Relaxed structures: TiSi2

In TiSi2, every Ti atom was replaced by V, Hf or Ta. Each began in the structure of TiSi2, and the atoms and the lattice relaxed within its symmetry.

VSi2 (Cmcm), unstable to distortion according to a learned potential, relaxed in PBE (VASP):
{"group": "Cmcm", "cell": {"a": 3.404, "b": 13.068, "c": 3.55}, "sites": [["Si", "4c", 0, 0.247, 0.25], ["Si", "4c", 0, 0.4384, 0.75], ["V", "4c", 0, 0.1074, 0.75]]}

TaSi2 (Cmcm), relaxed in PBE (VASP):
{"group": "Cmcm", "cell": {"a": 3.564, "b": 14.274, "c": 3.578}, "sites": [["Si", "4c", 0, 0.2498, 0.25], ["Si", "4c", 0, 0.4422, 0.75], ["Ta", "4c", 0, 0.1109, 0.75]]}

VSi2 (Cmcm), held on the lattice of TiSi2, relaxed in PBE (VASP):
{"group": "Cmcm", "cell": {"a": 3.546, "b": 13.562, "c": 3.579}, "sites": [["Si", "4c", 0, 0.2483, 0.25], ["Si", "4c", 0, 0.4392, 0.75], ["V", "4c", 0, 0.1106, 0.75]]}
